Computed properties of Pb5Sn3Te8 (R-3m)

This crystal was derived from Cd5Sn3Se8 (R-3m; itself made from CdSe by substitution) by replacing Cd by Pb, then replacing Se by Te.

How was it computed?
r2SCAN: meta-GGA DFT (our DFT code), gave the structure
HSE06: hybrid DFT (our DFT code), relaxed for itself

Computing times, on virtual CPUs of a shared AMD EPYC server
Method | k-points | One run
r2SCAN (our DFT code) | 4×4×4 | 74 s on 2 CPUs
r2SCAN+rVV10 (our DFT code) | 4×4×4 | 39 s on 2 CPUs
HSE06 (our DFT code) | 2×2×2 | 73 s on 2 CPUs
HISS (our DFT code) | 2×2×2 | 70 s on 2 CPUs
One run is the wall time to compute the 16-atom cell from scratch, at fixed geometry with those k-points, plus any analysis of its bands, orbitals and charges, which differs between methods. Semilocal runs correct the energies, forces and stresses of HSE06 (our DFT code) and HISS (our DFT code) for a coarse k-mesh, and a single run's time leaves them out.

Spin-orbit coupling is left out of the properties listed below, though the crystal holds Pb and Te. The HSE06 k-mesh is coarse, which can put its gap about 0.1 eV off.

Where are the atoms?
The crystal is trigonal (R-3m). Its primitive cell in extended XYZ format, in Å:
16
Lattice="4.5785 -2.6434 7.4807 0 5.2868 7.4807 -4.5785 -2.6434 7.4807" pbc="T T T"
Te 0 -2.615 13.131
Te 0 0 5.67
Te -2.265 1.308 13.131
Te 2.265 1.308 13.131
Te -2.265 -1.308 9.311
Te 2.265 -1.308 9.311
Te 0 0 16.772
Te 0 2.615 9.311
Pb 0 2.643 3.74
Pb 0 0 11.221
Pb 2.289 -1.322 3.74
Pb -2.289 -1.322 3.74
Pb 0 0 0
Sn 2.289 1.322 7.481
Sn -2.289 1.322 7.481
Sn 0 -2.643 7.481

What does the calculation predict?
Property | Method and value
Band gap (eV) | r2SCAN gives 0.61, HSE06 gives 0.70
Formation energy (eV/atom) | r2SCAN gives −0.414, HSE06 gives −0.394
Volume per atom (Å³) | r2SCAN gives 33.95, HSE06 gives 33.66

In r2SCAN the gap is direct; the valence edge is mainly Te p and Sn s; the conduction edge is mainly Pb p, Sn p and Te s. PBEsol in our DFT code disagrees on the band gap, giving 0.24 eV. LDA in the program VASP disagrees on the band gap, giving 0.33 eV.

What has been measured?
A sample of this composition has been made, with a cell that fits Fm-3m (Jain, 1979).

What is known of its stability?
The polar vibrations of monochalcogenides of Ge, Sn or Pb are sensitive to the pseudopotential, the basis and, with a narrow gap or none, the k-mesh. Under one functional, two programs can differ on them by tens of cm⁻¹, and even on whether the cell is stable, so a difference between methods needn't come from the functional. At 0 K, r2SCAN finds it unstable, with imaginary vibration at the zone centre (down to 29i cm⁻¹), though PBEsol in our DFT code finds no imaginary vibration at the zone centre.